Computed properties of In4As3Bi (Amm2)

This crystal was built from Ga4As3Bi (Amm2) by replacing Ga by In.

We optimised the atoms and lattice with plane-wave PBEsol in our DFT code, keeping the symmetry. For comparison we relaxed it with the machine-learned potential PET-OMAD-S and r2SCAN (our DFT code).

Computing times, on virtual CPUs of a shared AMD EPYC server
Method | k-points | One run
PBEsol (our DFT code) | 9×5×5 | 1.7 min on 1 CPU
r2SCAN (our DFT code) | 9×5×5 | 71 s on 1 CPU
LMBJ (VASP) | 9×5×5 | not given
PBE0 (our DFT code) | 4×2×2 | 96 s on 1 CPU
PET-OMAD-S | n/a | under 1 s on 1 CPU
One run is the wall time to compute the 8-atom cell from scratch, at fixed geometry with those k-points, plus any analysis of its bands, orbitals and charges, which differs between methods. Semilocal runs correct the energies, forces and stresses of PBE0 (our DFT code) for a coarse k-mesh, and a single run's time leaves them out.

{"space_group": "Amm2 (No. 38)", "abc_angstrom": [4.405, 8.84, 12.521], "angles": [90, 90, 90], "sites": [["In", "2a", 0, 0, 0.0008], ["In", "2a", 0, 0, 0.5163], ["In", "4e", 0.5, 0.2627, 0.2704], ["As", "2b", 0.5, 0, 0.6399], ["As", "4d", 0, 0.2478, 0.3896], ["Bi", "2b", 0.5, 0, 0.1408]]}

Formation energy (eV/atom): PBEsol gives −0.096, PET-OMAD-S gives −0.101, r2SCAN gives −0.274
Volume per atom (Å³): PBEsol gives 30.47, PET-OMAD-S gives 30.50, r2SCAN gives 30.85
Bulk modulus (GPa): PBEsol gives 49, PET-OMAD-S gives 46, r2SCAN gives 50
Shear modulus (GPa): PBEsol gives 21, PET-OMAD-S gives 20, r2SCAN gives 24
Debye temperature from elasticity (K): PBEsol gives 200, PET-OMAD-S gives 193, r2SCAN gives 213
Highest TO phonon at Γ (cm⁻¹): PBEsol gives 208, PET-OMAD-S gives 208, r2SCAN gives 209

It has no band gap in PBEsol.

At 0 K, PBEsol finds no imaginary vibration at the zone centre.